Relaxed structures: NbS2

In NbS2, one Nb atom in 8 was replaced by Ga or W. All runs used one cell of 24 atoms, in which the atoms and the lattice relaxed.

NbS2 (P63/mmc), relaxed in LDA (SIESTA):
{"group": "P6_3/mmc", "cell": {"a": 3.285, "c": 11.368}, "sites": [["Nb", "2b", 0, 0, 0.25], ["S", "4f", "1/3", "2/3", 0.113]]}

Ga substituting for Nb in NbS2 (P63/mmc), 1 in 8, relaxed in r2SCAN+D3(BJ) (VASP):
{"group": "P-6m2", "cell": {"a": 6.678, "c": 11.992}, "sites": [["Ga", "1a", 0, 0, 0], ["Nb", "1b", 0, 0, 0.5], ["Nb", "3j", 0.0133, 0.5067, 0], ["Nb", "3k", 0.0107, 0.5054, 0.5], ["S", "2h", "1/3", "2/3", 0.3671], ["S", "2i", "2/3", "1/3", 0.1269], ["S", "6n", 0.1676, 0.3352, 0.131], ["S", "6n", 0.3353, 0.1677, 0.3723]]}

Ga substituting for Nb in NbS2 (P63/mmc), 1 in 8, relaxed in rev-vdW-DF2 (Quantum ESPRESSO):
{"group": "P-6m2", "cell": {"a": 6.68, "c": 11.835}, "sites": [["Ga", "1a", 0, 0, 0], ["Nb", "1b", 0, 0, 0.5], ["Nb", "3j", 0.0108, 0.5054, 0], ["Nb", "3k", 0.0003, 0.5002, 0.5], ["S", "2h", "1/3", "2/3", 0.3676], ["S", "2i", "2/3", "1/3", 0.1296], ["S", "6n", 0.1689, 0.3378, 0.1342], ["S", "6n", 0.3333, 0.1667, 0.3682]]}

Ga substituting for Nb in NbS2 (P63/mmc), 1 in 8, relaxed in LDA (SIESTA):
{"group": "P-6m2", "cell": {"a": 6.597, "c": 11.326}, "sites": [["Ga", "1a", 0, 0, 0], ["Nb", "1b", 0, 0, 0.5], ["Nb", "3j", 0.0077, 0.5038, 0], ["Nb", "3k", 0.0022, 0.5011, 0.5], ["S", "2h", "1/3", "2/3", 0.3613], ["S", "2i", "2/3", "1/3", 0.1353], ["S", "6n", 0.1692, 0.3384, 0.1391], ["S", "6n", 0.3338, 0.1669, 0.3635]]}

W substituting for Nb in NbS2 (P63/mmc), 1 in 8, relaxed in r2SCAN+D3(BJ) (VASP):
{"group": "P-6m2", "cell": {"a": 6.627, "c": 11.951}, "sites": [["Nb", "1b", 0, 0, 0.5], ["Nb", "3j", 0.506, 0.0121, 0], ["Nb", "3k", 0.0106, 0.5053, 0.5], ["S", "2h", "1/3", "2/3", 0.366], ["S", "2i", "2/3", "1/3", 0.1343], ["S", "6n", 0.1644, 0.3289, 0.1272], ["S", "6n", 0.3352, 0.1676, 0.3713], ["W", "1a", 0, 0, 0]]}

W substituting for Nb in NbS2 (P63/mmc), 1 in 8, relaxed in rev-vdW-DF2 (Quantum ESPRESSO):
{"group": "P-6m2", "cell": {"a": 6.621, "c": 11.862}, "sites": [["Nb", "1b", 0, 0, 0.5], ["Nb", "3j", 0.5047, 0.0094, 0], ["Nb", "3k", 0.0013, 0.5006, 0.5], ["S", "2h", "1/3", "2/3", 0.3669], ["S", "2i", "2/3", "1/3", 0.1356], ["S", "6n", 0.1645, 0.3289, 0.1298], ["S", "6n", 0.3334, 0.1667, 0.3677], ["W", "1a", 0, 0, 0]]}

W substituting for Nb in NbS2 (P63/mmc), 1 in 8, relaxed in LDA (SIESTA):
{"group": "P-6m2", "cell": {"a": 6.537, "c": 11.391}, "sites": [["Nb", "1b", 0, 0, 0.5], ["Nb", "3j", 0.5031, 0.0062, 0], ["Nb", "3k", 0.0025, 0.5013, 0.5], ["S", "2h", "1/3", "2/3", 0.3616], ["S", "2i", "2/3", "1/3", 0.1393], ["S", "6n", 0.1641, 0.3281, 0.1348], ["S", "6n", 0.3336, 0.1668, 0.3631], ["W", "1a", 0, 0, 0]]}
